Relaxed structures: ZrSi

In ZrSi, every Si atom was replaced by Ga, Sn or Pb. Each began in the structure of ZrSi, and the atoms and the lattice relaxed within its symmetry.

ZrGa (Cmcm), relaxed in r2SCAN:
{"group": "Cmcm", "cell": {"a": 3.941, "b": 10.212, "c": 3.824}, "sites": [["Ga", "4c", 0, 0.4192, 0.75], ["Zr", "4c", 0, 0.1427, 0.75]]}

ZrGa (Cmcm), relaxed in PBEsol:
{"group": "Cmcm", "cell": {"a": 3.893, "b": 10.144, "c": 3.801}, "sites": [["Ga", "4c", 0, 0.419, 0.75], ["Zr", "4c", 0, 0.1433, 0.75]]}

ZrGa (Cmcm), relaxed in HSE06:
{"group": "Cmcm", "cell": {"a": 3.925, "b": 10.221, "c": 3.832}, "sites": [["Ga", "4c", 0, 0.4195, 0.75], ["Zr", "4c", 0, 0.1436, 0.75]]}

ZrGa (Cmcm), relaxed in HISS:
{"group": "Cmcm", "cell": {"a": 3.92, "b": 10.19, "c": 3.817}, "sites": [["Ga", "4c", 0, 0.4202, 0.75], ["Zr", "4c", 0, 0.1436, 0.75]]}

ZrSn (Cmcm), relaxed in r2SCAN:
{"group": "Cmcm", "cell": {"a": 4.075, "b": 10.756, "c": 4.218}, "sites": [["Sn", "4c", 0, 0.4008, 0.25], ["Zr", "4c", 0, 0.1321, 0.25]]}

ZrSn (Cmcm), relaxed in HSE06:
{"group": "Cmcm", "cell": {"a": 4.031, "b": 10.73, "c": 4.213}, "sites": [["Sn", "4c", 0, 0.4026, 0.25], ["Zr", "4c", 0, 0.1348, 0.25]]}

ZrSn (Cmcm), relaxed in HISS:
{"group": "Cmcm", "cell": {"a": 4.027, "b": 10.698, "c": 4.198}, "sites": [["Sn", "4c", 0, 0.4032, 0.25], ["Zr", "4c", 0, 0.1353, 0.25]]}

ZrPb (Cmcm), relaxed in r2SCAN:
{"group": "Cmcm", "cell": {"a": 4.207, "b": 10.994, "c": 4.296}, "sites": [["Pb", "4c", 0, 0.3872, 0.25], ["Zr", "4c", 0, 0.1146, 0.25]]}

ZrPb (Cmcm), relaxed in PBEsol:
{"group": "Cmcm", "cell": {"a": 4.154, "b": 10.856, "c": 4.271}, "sites": [["Pb", "4c", 0, 0.3888, 0.25], ["Zr", "4c", 0, 0.1169, 0.25]]}

ZrPb (Cmcm), relaxed in HSE06:
{"group": "Cmcm", "cell": {"a": 4.174, "b": 10.921, "c": 4.293}, "sites": [["Pb", "4c", 0, 0.3891, 0.25], ["Zr", "4c", 0, 0.117, 0.25]]}

ZrPb (Cmcm), relaxed in HISS:
{"group": "Cmcm", "cell": {"a": 4.168, "b": 10.898, "c": 4.278}, "sites": [["Pb", "4c", 0, 0.3895, 0.25], ["Zr", "4c", 0, 0.1176, 0.25]]}

ZrGa (Cmcm), held on the lattice of ZrSi, relaxed in r2SCAN:
{"group": "Cmcm", "cell": {"a": 3.774, "b": 9.945, "c": 3.756}, "sites": [["Ga", "4c", 0, 0.4205, 0.75], ["Zr", "4c", 0, 0.1451, 0.75]]}

ZrGa (Cmcm), held on the lattice of ZrSi, relaxed in PBEsol:
{"group": "Cmcm", "cell": {"a": 3.736, "b": 9.88, "c": 3.737}, "sites": [["Ga", "4c", 0, 0.4202, 0.25], ["Zr", "4c", 0, 0.1455, 0.25]]}

ZrGa (Cmcm), held on the lattice of ZrSi, relaxed in HSE06:
{"group": "Cmcm", "cell": {"a": 3.759, "b": 9.91, "c": 3.745}, "sites": [["Ga", "4c", 0, 0.4205, 0.75], ["Zr", "4c", 0, 0.1454, 0.75]]}

ZrGa (Cmcm), held on the lattice of ZrSi, relaxed in HISS:
{"group": "Cmcm", "cell": {"a": 3.755, "b": 9.888, "c": 3.732}, "sites": [["Ga", "4c", 0, 0.4211, 0.75], ["Zr", "4c", 0, 0.1454, 0.75]]}
